Relaxed structures: Ta2OsIr2NiZn2

The Os and Ni atoms of Ta2OsIr2NiZn2 were arranged in different patterns on the sites that they share. All patterns used one cell of 24 atoms with 6 of these sites, and the atoms and the lattice relaxed.

Ta2OsIr2NiZn2 (C222), P-4m2 order, relaxed in PBEsol (VASP):
{"group": "C222", "cell": {"a": 5.844, "b": 5.846, "c": 6.702}, "sites": [["Ir", "2b", 0, 0.5, 0], ["Ir", "2d", 0, 0, 0.5], ["Ni", "2c", 0, 0.5, 0.5], ["Os", "2a", 0, 0, 0], ["Ta", "4k", 0.25, 0.25, 0.2488], ["Zn", "4k", 0.25, 0.25, 0.7416]]}
